Relaxed structures: Ga8P7As

In Ga8P7As, one Ga atom in 24 (site 6 of 8) was replaced by Al or Zn. All runs used one cell of 48 atoms, in which the atoms and the lattice relaxed.

Ga8P7As (P3m1), relaxed in LDA (GPAW):
{"group": "P3m1", "cell": {"a": 3.847, "c": 25.374}, "sites": [["As", "1b", "1/3", "2/3", 0.5931], ["Ga", "1b", "1/3", "2/3", 0.0004], ["Ga", "1b", "1/3", "2/3", 0.2488], ["Ga", "1b", "1/3", "2/3", 0.4971], ["Ga", "1b", "1/3", "2/3", 0.752], ["Ga", "1c", "2/3", "1/3", 0.1246], ["Ga", "1c", "2/3", "1/3", 0.373], ["Ga", "1c", "2/3", "1/3", 0.6281], ["Ga", "1c", "2/3", "1/3", 0.8762], ["P", "1b", "1/3", "2/3", 0.0935], ["P", "1b", "1/3", "2/3", 0.3419], ["P", "1b", "1/3", "2/3", 0.8451], ["P", "1c", "2/3", "1/3", 0.2177], ["P", "1c", "2/3", "1/3", 0.4661], ["P", "1c", "2/3", "1/3", 0.7209], ["P", "1c", "2/3", "1/3", 0.9693]]}

Al substituting for Ga (site 6 of 8) in Ga8P7As (P3m1), 1 in 24, relaxed in r2SCAN (VASP):
{"group": "P31m", "cell": {"a": 6.69, "c": 25.48}, "sites": [["Al", "1a", 0, 0, 0.4967], ["As", "1a", 0, 0, 0.593], ["As", "2b", "1/3", "2/3", 0.5933], ["Ga", "1a", 0, 0, 0.0005], ["Ga", "1a", 0, 0, 0.2487], ["Ga", "1a", 0, 0, 0.7522], ["Ga", "2b", "1/3", "2/3", 0.0005], ["Ga", "2b", "1/3", "2/3", 0.2486], ["Ga", "2b", "1/3", "2/3", 0.4969], ["Ga", "2b", "1/3", "2/3", 0.7522], ["Ga", "3c", 0, 0.6664, 0.3729], ["Ga", "3c", 0, 0.6667, 0.8763], ["Ga", "3c", 0, 0.6667, 0.1245], ["Ga", "3c", 0, 0.667, 0.6284], ["P", "1a", 0, 0, 0.0935], ["P", "1a", 0, 0, 0.3418], ["P", "1a", 0, 0, 0.8452], ["P", "2b", "1/3", "2/3", 0.0935], ["P", "2b", "1/3", "2/3", 0.3417], ["P", "2b", "1/3", "2/3", 0.8452], ["P", "3c", 0, 0.6664, 0.466], ["P", "3c", 0, 0.6667, 0.7211], ["P", "3c", 0, 0.6667, 0.9694], ["P", "3c", 0, 0.6667, 0.2176]]}

Al substituting for Ga (site 6 of 8) in Ga8P7As (P3m1), 1 in 24, relaxed in PBEsol (VASP):
{"group": "P31m", "cell": {"a": 6.669, "c": 25.398}, "sites": [["Al", "1a", 0, 0, 0.4964], ["As", "1a", 0, 0, 0.593], ["As", "2b", "1/3", "2/3", 0.5932], ["Ga", "1a", 0, 0, 0.0004], ["Ga", "1a", 0, 0, 0.2487], ["Ga", "1a", 0, 0, 0.7523], ["Ga", "2b", "1/3", "2/3", 0.0005], ["Ga", "2b", "1/3", "2/3", 0.2486], ["Ga", "2b", "1/3", "2/3", 0.4968], ["Ga", "2b", "1/3", "2/3", 0.7524], ["Ga", "3c", 0, 0.6662, 0.3727], ["Ga", "3c", 0, 0.6667, 0.8764], ["Ga", "3c", 0, 0.6667, 0.1245], ["Ga", "3c", 0, 0.6669, 0.6286], ["P", "1a", 0, 0, 0.0935], ["P", "1a", 0, 0, 0.3417], ["P", "1a", 0, 0, 0.8454], ["P", "2b", "1/3", "2/3", 0.0935], ["P", "2b", "1/3", "2/3", 0.3416], ["P", "2b", "1/3", "2/3", 0.8454], ["P", "3c", 0, 0.6655, 0.4658], ["P", "3c", 0, 0.6666, 0.7213], ["P", "3c", 0, 0.6667, 0.9694], ["P", "3c", 0, 0.6667, 0.2176]]}

Zn substituting for Ga (site 6 of 8) in Ga8P7As (P3m1), 1 in 24, relaxed in r2SCAN (VASP):
{"group": "P31m", "cell": {"a": 6.67, "c": 25.521}, "sites": [["As", "1a", 0, 0, 0.5912], ["As", "2b", "1/3", "2/3", 0.592], ["Ga", "1a", 0, 0, 0.0008], ["Ga", "1a", 0, 0, 0.2492], ["Ga", "1a", 0, 0, 0.7527], ["Ga", "2b", "1/3", "2/3", 0.0008], ["Ga", "2b", "1/3", "2/3", 0.2487], ["Ga", "2b", "1/3", "2/3", 0.4949], ["Ga", "2b", "1/3", "2/3", 0.753], ["Ga", "3c", 0, 0.6653, 0.3736], ["Ga", "3c", 0, 0.6668, 0.1248], ["Ga", "3c", 0, 0.6668, 0.8768], ["Ga", "3c", 0, 0.6695, 0.6291], ["P", "1a", 0, 0, 0.0934], ["P", "1a", 0, 0, 0.3419], ["P", "1a", 0, 0, 0.8454], ["P", "2b", "1/3", "2/3", 0.0935], ["P", "2b", "1/3", "2/3", 0.3412], ["P", "2b", "1/3", "2/3", 0.8456], ["P", "3c", 0, 0.6661, 0.7214], ["P", "3c", 0, 0.6667, 0.9695], ["P", "3c", 0, 0.667, 0.2174], ["P", "3c", 0, 0.6671, 0.4657], ["Zn", "1a", 0, 0, 0.4956]]}

Zn substituting for Ga (site 6 of 8) in Ga8P7As (P3m1), 1 in 24, relaxed in PBEsol (VASP):
{"group": "P31m", "cell": {"a": 6.653, "c": 25.458}, "sites": [["As", "1a", 0, 0, 0.5904], ["As", "2b", "1/3", "2/3", 0.5918], ["Ga", "1a", 0, 0, 0.0008], ["Ga", "1a", 0, 0, 0.2494], ["Ga", "1a", 0, 0, 0.7528], ["Ga", "2b", "1/3", "2/3", 0.0008], ["Ga", "2b", "1/3", "2/3", 0.2487], ["Ga", "2b", "1/3", "2/3", 0.4946], ["Ga", "2b", "1/3", "2/3", 0.7531], ["Ga", "3c", 0, 0.665, 0.3736], ["Ga", "3c", 0, 0.6668, 0.8769], ["Ga", "3c", 0, 0.6668, 0.1248], ["Ga", "3c", 0, 0.67, 0.6292], ["P", "1a", 0, 0, 0.0934], ["P", "1a", 0, 0, 0.342], ["P", "1a", 0, 0, 0.8456], ["P", "2b", "1/3", "2/3", 0.0935], ["P", "2b", "1/3", "2/3", 0.3411], ["P", "2b", "1/3", "2/3", 0.8457], ["P", "3c", 0, 0.6662, 0.7215], ["P", "3c", 0, 0.6667, 0.9696], ["P", "3c", 0, 0.6671, 0.2174], ["P", "3c", 0, 0.6678, 0.4656], ["Zn", "1a", 0, 0, 0.4948]]}

Zn substituting for Ga (site 6 of 8) in Ga8P7As (P3m1), 1 in 24, relaxed in LDA (GPAW):
{"group": "P31m", "cell": {"a": 6.645, "c": 25.426}, "sites": [["As", "1a", 0, 0, 0.5899], ["As", "2b", "1/3", "2/3", 0.5918], ["Ga", "1a", 0, 0, 0.0008], ["Ga", "1a", 0, 0, 0.2496], ["Ga", "1a", 0, 0, 0.7524], ["Ga", "2b", "1/3", "2/3", 0.0008], ["Ga", "2b", "1/3", "2/3", 0.2491], ["Ga", "2b", "1/3", "2/3", 0.4951], ["Ga", "2b", "1/3", "2/3", 0.7526], ["Ga", "3c", 0, 0.6655, 0.374], ["Ga", "3c", 0, 0.6667, 0.8767], ["Ga", "3c", 0, 0.6668, 0.1249], ["Ga", "3c", 0, 0.6705, 0.6285], ["P", "1a", 0, 0, 0.0935], ["P", "1a", 0, 0, 0.3422], ["P", "1a", 0, 0, 0.8453], ["P", "2b", "1/3", "2/3", 0.0936], ["P", "2b", "1/3", "2/3", 0.3416], ["P", "2b", "1/3", "2/3", 0.8453], ["P", "3c", 0, 0.6664, 0.721], ["P", "3c", 0, 0.6667, 0.9694], ["P", "3c", 0, 0.667, 0.2176], ["P", "3c", 0, 0.6707, 0.4663], ["Zn", "1a", 0, 0, 0.4953]]}
